Ag2GaAlO4 (Pnnm)

This crystal was built from Cu2GaAlO4 (Pnnm; itself made from CuGaO2 by substitution) by replacing Cu by Ag.

Method
Our DFT code relaxed the cell in r2SCAN, with our DFT code's soft PAW datasets, plane waves to 500 eV, Gaussian smearing of 0.02 eV. That geometry also served for the hybrid HSE06 (VASP).

Computing times, on virtual CPUs of a shared AMD EPYC server
Method | k-points | One run
r2SCAN (our DFT code) | 6×3×10 | 80 s on 1 CPU
TASK (VASP) | 6×3×10 | not given
HSE06 (VASP) | 3×2×5 | not given
One run is the wall time to compute the 16-atom cell from scratch, at fixed geometry with those k-points, plus any analysis of its bands, orbitals and charges, which differs between methods.

For the thermal conductivity, force constants were fitted to randomly displaced supercells, with k-meshes of their own, for the phonons' Boltzmann equation with three-phonon, four-phonon and isotope scattering. The crystal is perfect, ordered and at its 0 K volume, and conduction and scattering by electrons are left out. With r2SCAN or PBEsol, half of about 90 measured crystals came within a fifth and nine in ten within a factor of 2, not counting the softest and most anharmonic, for which no value is given. A random alloy can conduct several times less than an ordered one, and tens of times less if its masses differ widely. A learned potential lacks long-range dipole forces, and is typically 10 to 25% from DFT.

Structure
The crystal is orthorhombic (Pnnm). Its primitive cell in fractional coordinates:
a, b, c = 5.087, 12.335, 2.93 Å; α, β, γ = 90°, 90°, 90°
O 0.1574 0.4211 0.5
O 0.8237 0.9202 0.5
O 0.1763 0.0798 0.5
O 0.8426 0.5789 0.5
O 0.6763 0.4202 0
O 0.3426 0.9211 0
O 0.6574 0.0789 0
O 0.3237 0.5798 0
Al 0 0.5 0
Al 0.5 0 0.5
Ag 0.8332 0.7494 0.5
Ag 0.1668 0.2506 0.5
Ag 0.3332 0.7506 0
Ag 0.6668 0.2494 0
Ga 0 0 0
Ga 0.5 0.5 0.5

Properties
Property | r2SCAN | HSE06
Band gap (eV) | 1.55 | 2.51
Formation energy (eV/atom) | −1.797 | n/a
Volume per atom (Å³) | 11.49 | n/a
Mean lattice thermal conductivity at 300 K (W/(m K)) | 22.0 | n/a

In r2SCAN the gap is direct; the valence edge is mainly Ag d and O p.

Stability
At 0 K, r2SCAN finds no imaginary vibration at the zone centre.